Relaxed structures: MnFe2NiB2

Shear strain was applied to MnFe2NiB2 between [100] and [010]. The strain is the decrease of the right angle between them, in hundredths of a radian. Indices refer to the conventional cell of the ordered crystal (Fmm2). Only the atoms relaxed in the strained cells.

MnFe2NiB2 (Fmm2), spin-polarized, relaxed in PBEsol:
{"group": "Fmm2", "cell": {"a": 4.177, "b": 7.078, "c": 7.055}, "sites": [["B", "8b", 0.25, 0.25, 0.2495], ["Fe", "8c", 0, 0.164, 0.9996], ["Mn", "4a", 0, 0, 0.3349], ["Ni", "4a", 0, 0, 0.6669]]}

MnFe2NiB2 (Fmm2), +1.8% shear strain between [100] and [010], spin-polarized, relaxed in PBEsol:
{"group": "C2", "cell": {"a": 4.177, "b": 7.055, "c": 4.077, "beta": 119.78}, "sites": [["B", "2b", 0, 0.2503, 0.5], ["B", "2b", 0, 0.7507, 0.5], ["Fe", "4c", 0.165, 0.0004, 0.328], ["Mn", "2a", 0, 0.6651, 0], ["Ni", "2a", 0, 0.3331, 0]]}

MnFe2NiB2 (Fmm2), +3.6% shear strain between [100] and [010], spin-polarized, relaxed in PBEsol:
{"group": "C2", "cell": {"a": 4.177, "b": 7.055, "c": 4.045, "beta": 119.01}, "sites": [["B", "2b", 0, 0.2502, 0.5], ["B", "2b", 0, 0.7509, 0.5], ["Fe", "4c", 0.166, 0.0004, 0.328], ["Mn", "2a", 0, 0.6651, 0], ["Ni", "2a", 0, 0.333, 0]]}

MnFe2NiB2 (Fmm2), +5.4% shear strain between [100] and [010], spin-polarized, relaxed in PBEsol:
{"group": "C2", "cell": {"a": 4.178, "b": 7.055, "c": 4.012, "beta": 118.23}, "sites": [["B", "2b", 0, 0.25, 0.5], ["B", "2b", 0, 0.7511, 0.5], ["Fe", "4c", 0.1671, 0.0004, 0.3279], ["Mn", "2a", 0, 0.665, 0], ["Ni", "2a", 0, 0.333, 0]]}
